Crystal record: Zr3C (R-3c)

Zr3C was derived from Zr3O (R-3c) by replacing O by C.

The geometry is from PBEsol (420 eV cutoff) under symmetry constraints. Values from the machine-learned potential MACE-MPA-0 and r2SCAN follow a separate relaxation.

Computing times, on virtual CPUs of a shared Intel Xeon (Granite Rapids) server
Method | k-points | One run
PBEsol | 8×8×8 | 53 s on 1 CPU
r2SCAN | 8×8×8 | 2.8 min on 1 CPU
MACE-MPA-0 | n/a | under 1 s on 1 CPU
One run is the wall time to compute the 8-atom cell from scratch, at fixed geometry with those k-points, plus any analysis of its bands, orbitals and charges, which differs between methods.

The density of states is a broadened average over interpolated bands, and can be 20% or more from the value at the Fermi level itself. The formation energy's elemental references include diamond-cubic C.

data_Zr3C
_symmetry_space_group_name_H-M 'R-3c'
_symmetry_Int_Tables_number 167
_cell_length_a 5.672
_cell_length_b 5.672
_cell_length_c 15.852
_cell_angle_alpha 90
_cell_angle_beta 90
_cell_angle_gamma 120
loop_
_atom_site_label
_atom_site_fract_x
_atom_site_fract_y
_atom_site_fract_z
C1 0 0 0
Zr1 0 0.3432 0.25

Formation energy (eV/atom): PBEsol gives −0.430, MACE-MPA-0 gives −0.405, r2SCAN gives −0.490
Volume per atom (Å³): PBEsol gives 18.40, MACE-MPA-0 gives 18.86, r2SCAN gives 19.07
Bulk modulus (GPa): PBEsol gives 130, MACE-MPA-0 gives 122
Density of states at E_F (states/eV per atom): PBEsol gives 0.88, r2SCAN gives 0.80
Shear modulus (GPa): PBEsol gives 63, MACE-MPA-0 gives 43
Highest phonon at Γ (cm⁻¹): PBEsol gives 549, MACE-MPA-0 gives 458

It has no band gap in PBEsol, and the states at the Fermi level are mainly Zr d.

At 0 K, PBEsol finds no imaginary vibration at the zone centre.